Crystal record: Rb5FeO4 (Pmn21)

The starting structure is Materials Project mp-768682.

VASP relaxed the atoms and the lattice in PBE+U, with PBE PAW potentials (O, Fe_pv, Rb_sv), a 520 eV cutoff, Gaussian smearing of 0.05 eV, U = 5.3 eV on Fe d and 3×3×3 k-points along the computed cell's own vectors. r2SCAN was run once at that geometry, with no U, from the same starting spins. The spins are collinear and spin–orbit coupling is left out, so no moment has an orbital part. An atom's moment is the part within a sphere round it, so the atoms' moments needn't add up to the cell's. In a test, such moments on V to Ni lay typically 0.2 to 0.4 μB from measured ordered moments. In a test, a search of spin orders like the one below ended with antiparallel spins for three in four known antiferromagnets, and with parallel ones for seven in eight ferromagnets.

Computing times, on virtual CPUs of a shared Intel Xeon server
Method | k-points | Work | Runs | Total CPU time
PBE+U (VASP) | 3×3×3 | 1 cell of 20 atoms, relaxed | 5 | 79 min
r2SCAN (VASP) | 3×3×3 | 1 cell of 20 atoms, fixed geometry | 1 | 31 min
A total includes any relaxation, mostly from another method's geometry, and further runs for band edges, spin states, other properties or references, whose cells and meshes can differ.

The PBE+U formation energy is against the pure elements, each relaxed by the same method but with no U on Fe. It includes the fitted corrections of Wang et al. (2021) that the Materials Project uses: −0.687 eV for each O and −2.256 eV for each Fe. In a test on known compounds, such values lay typically 0.05 eV per atom from measured enthalpies, and over 0.18 in one case of ten. It doesn't show whether the crystal is stable against other compounds.

Net spin moment of the 20-atom cell: PBE+U gives 0.00 μB, r2SCAN gives 0.00 μB
Formation energy: PBE+U gives −1.463 eV/atom
Volume: PBE+U gives 23.37 Å³ per atom

In PBE+U the state given has antiparallel spins that cancel, and a gap at the computed k-points. Its spins started with sizes of 5 μB on Fe. The crystal was first relaxed from a start with parallel spins, and one other pattern of signs was then tried at that geometry. That lay 2 meV per atom of Fe below the first state, so it was relaxed in its turn and is the one given. The first had parallel spins, with a net moment of 10.00 μB for this cell. So small a difference leaves the true order open. The relaxation kept the symmetry of the atoms and their starting spins. Any distortions of under 0.02 Å were then averaged out.

The crystal is orthorhombic (Pmn21). Its 20-atom cell in fractional coordinates:
a, b, c = 8.744, 7.437, 7.188 Å; α, β, γ = 90°, 90°, 90°
O 0 0.8527 0.7427
O 0.5 0.9155 0.6042
O 0.69 0.2767 0.5929
O 0.31 0.2767 0.5929
O 0.5 0.1473 0.2427
O 0 0.0845 0.1042
O 0.19 0.7233 0.0929
O 0.81 0.7233 0.0929
Fe 0 0.8333 0.0116
Fe 0.5 0.1667 0.5115
Rb 0.6881 0.0521 0.9153
Rb 0.3119 0.0521 0.9153
Rb 0.2822 0.6231 0.7364
Rb 0.7178 0.6231 0.7364
Rb 0 0.2451 0.7443
Rb 0.1881 0.9479 0.4153
Rb 0.8119 0.9479 0.4153
Rb 0.2178 0.3769 0.2364
Rb 0.7822 0.3769 0.2364
Rb 0.5 0.7549 0.2443

Spin moments in μB, in the same order of atoms:
PBE+U: 0.15 −0.13 −0.14 −0.14 −0.15 0.13 0.14 0.14 4.15 −4.15 0.00 0.00 0.00 0.00 0.00 0.00 0.00 0.00 0.00 0.00
r2SCAN: 0.20 −0.18 −0.19 −0.19 −0.20 0.18 0.19 0.19 3.92 −3.92 0.00 0.00 0.00 0.00 −0.01 0.00 0.00 0.00 0.00 0.01